Relaxed structures: GeSb2Se4

One point defect at a time was put into a sheet of GeSb2Se4: Ge vacancy; Se vacancy (site 2 of 4). The perfect cell has 28 atoms. Its lattice was held, and the atoms relaxed.

A sheet of GeSb2Se4, relaxed in rev-vdW-DF2 (VASP):
28
Lattice="7.9755 0 0 -3.9878 6.907 0 0 0 23.412" pbc="T T F"
Se 0 0 6.436
Se 3.988 0 6.436
Se -1.994 3.453 6.436
Se 1.994 3.453 6.436
Ge 1.994 1.151 7.722
Ge 5.982 1.151 7.722
Ge 0 4.605 7.722
Ge 3.988 4.605 7.722
Se 0 2.302 9.93
Se 3.988 2.302 9.93
Se -1.994 5.756 9.93
Se 1.994 5.756 9.93
Sb 0 0 11.548
Sb 3.988 0 11.548
Sb -1.994 3.453 11.548
Sb 1.994 3.453 11.548
Se 1.994 1.151 13.452
Se 5.982 1.151 13.452
Se 0 4.605 13.452
Se 3.988 4.605 13.452
Sb 0 2.302 15.378
Sb 3.988 2.302 15.378
Sb -1.994 5.756 15.378
Sb 1.994 5.756 15.378
Se 0 0 16.961
Se 3.988 0 16.961
Se -1.994 3.453 16.961
Se 1.994 3.453 16.961

A neutral Ge vacancy in a sheet of GeSb2Se4, 28-atom cell, spin-polarized, relaxed in rev-vdW-DF2 (VASP):
27
Lattice="7.9755 0 0 -3.9878 6.907 0 0 0 23.412" pbc="T T F"
Se -1.994 3.453 6.586
Se 0.067 0.039 6.66
Se 3.92 0.039 6.66
Se 1.994 3.376 6.66
Ge 5.982 1.013 7.635
Ge 0.12 4.674 7.635
Ge 3.868 4.674 7.635
Se 0.009 2.297 9.905
Se 3.979 2.297 9.905
Se -1.994 5.766 9.905
Se 1.994 5.756 9.874
Sb 0.012 0.007 11.51
Sb 3.975 0.007 11.51
Sb 1.994 3.439 11.51
Sb -1.994 3.453 11.533
Se 1.994 1.151 13.423
Se 5.982 1.155 13.438
Se -0.003 4.603 13.438
Se 3.991 4.603 13.438
Sb -0.008 2.307 15.341
Sb 3.995 2.307 15.341
Sb -1.994 5.747 15.341
Sb 1.994 5.756 15.361
Se 0.001 0.001 16.935
Se 3.986 0.001 16.935
Se -1.994 3.453 16.939
Se 1.994 3.452 16.935

A neutral Se vacancy (site 2 of 4) in a sheet of GeSb2Se4, 28-atom cell, relaxed in rev-vdW-DF2 (VASP):
27
Lattice="7.9755 0 0 -3.9878 6.907 0 0 0 23.412" pbc="T T F"
Se 3.988 0 6.514
Se 1.998 3.456 6.456
Se 5.977 3.456 6.456
Se 3.988 6.902 6.456
Ge 3.988 4.605 7.736
Ge 1.981 1.159 7.781
Ge 5.994 1.159 7.781
Ge 0 4.59 7.781
Se 3.988 2.329 9.973
Se -2.017 5.743 9.973
Se 2.017 5.743 9.973
Sb 3.988 0 11.452
Sb 0 0.138 11.558
Sb -1.874 3.384 11.558
Sb 1.874 3.384 11.558
Se 3.988 4.605 13.301
Se 1.994 1.151 13.454
Se 5.981 1.151 13.454
Se 0 4.605 13.454
Sb 0 2.302 15.315
Sb 3.988 2.324 15.365
Sb -2.013 5.745 15.365
Sb 2.013 5.745 15.365
Se 3.988 0 16.906
Se -1.995 3.454 16.931
Se 1.995 3.454 16.931
Se -3.988 6.906 16.931
